Computed properties of Sc2AlNbO7 (C2/m)

Sc2AlNbO7 was built from Sc2AlNbO7 (Cm; itself made from In2Si2O7 by substitution) by rearranging the Al and Nb atoms into a pattern of space group C2/m.

VASP relaxed the cell in r2SCAN, with PBE PAW potentials (O, Al, Sc_sv, Nb_sv), a 520 eV cutoff, Gaussian smearing of 0.02 eV. That geometry also served for the hybrid HSE06 (VASP). A copy was also relaxed with PBEsol (VASP).

Computing times, on virtual CPUs of a shared AMD EPYC server
Method | k-points | One run
r2SCAN (VASP) | 4×3×3 | 4.3 min on 6 CPUs
PBEsol (VASP) | 4×3×3 | 3.3 min on 4 CPUs
SCAN (VASP) | 4×3×3 | 6.3 min on 4 CPUs
HSE06 (VASP) | 2×2×2 | 8.9 min on 16 CPUs
HSE12 (VASP) | 2×2×2 | 9.2 min on 16 CPUs
HSE06+BSE (VASP) | 4×3×3 | 23 min on 16 CPUs
One run is the wall time to compute the 22-atom cell from scratch, at fixed geometry with those k-points, plus any analysis of its bands, orbitals and charges, which differs between methods. The time of a method with +BSE in its name includes its semilocal bands and screening, but not the run whose gap it borrows.

Optical values are for the mean permittivity over polarisations, from direct transitions, broadened by 0.1 eV or more, and lack excitons, local fields and phonons. They have a k-mesh of their own (6×4×4), which can leave them a few per cent off. For HSE06 they come from the transitions of r2SCAN, all moved by the difference between the direct gaps, which can jump by a few tenths of an eV where that gap changes its k-point or its bands. The onset of absorption is not the band gap. In tests on known crystals, it was typically 23% too low in PBEsol and 8% too low in r2SCAN, but 9% too high with the hybrid HSE06.

data_Sc2AlNbO7
_symmetry_space_group_name_H-M 'C2/m'
_symmetry_Int_Tables_number 12
_cell_length_a 11.061
_cell_length_b 8.943
_cell_length_c 6.382
_cell_angle_alpha 90
_cell_angle_beta 113.71
_cell_angle_gamma 90
loop_
_atom_site_label
_atom_site_fract_x
_atom_site_fract_y
_atom_site_fract_z
O1 0.3974 0.3207 0.1278
O2 0.0996 0.3354 0.3666
O3 0.2403 0 0.253
O4 0.6293 0 0.0452
O5 0.1421 0 0.578
Al1 0.3021 0 0.5554
Nb1 0.8013 0 0.051
Sc1 0 0.317 0
Sc2 0 0.1989 0.5

Band gap (eV): r2SCAN gives 4.20, HSE06 gives 5.35, PBEsol gives 3.78
Formation energy (eV/atom): r2SCAN gives −3.437, PBEsol gives −3.217
Volume per atom (Å³): r2SCAN gives 13.14, PBEsol gives 13.02
Onset of strong absorption (10 per μm), in eV: r2SCAN gives 4.80, HSE06 gives 5.90, PBEsol gives 4.32

In r2SCAN the gap is nearly direct in this ordered cell; the valence edge is mainly O p; the conduction edge is mainly Nb d and Sc d. Excitons were added by the Bethe-Salpeter equation (HSE06+BSE, in VASP), on r2SCAN bands moved rigidly to the gap of HSE06. A supercell's folded zone can make an indirect gap and its exciton count as direct. In tests, such excitons' binding energies lay 10 to 90% above those of published calculations. The ions are held still. In a polar crystal their screening weakens the real binding, at times severalfold if it is well under 1 eV. The equation's k-mesh and limited bands can put its refractive index 5% off, or 10% near the absorption edge. HSE06's gap is often 1 to 3 eV too narrow in a wide-gap crystal, and about 1 eV in a thin film, which puts the excitons too low by as much, and an index up to 15% too high. In HSE06+BSE, the lowest direct exciton's binding energy is 1.06 eV, the lowest bright exciton's energy is 4.41 eV, the onset of strong absorption is 4.51 eV and the mean refractive index at 589 nm is 1.98. The binding energy counts from the smallest direct gap, and that exciton is dark or weak.

At 0 K, the machine-learned potential SevenNet-l3i5 finds no imaginary vibration in a supercell of 44 atoms. In r2SCAN another ordering, of space group Cm, lies 8 meV/atom lower.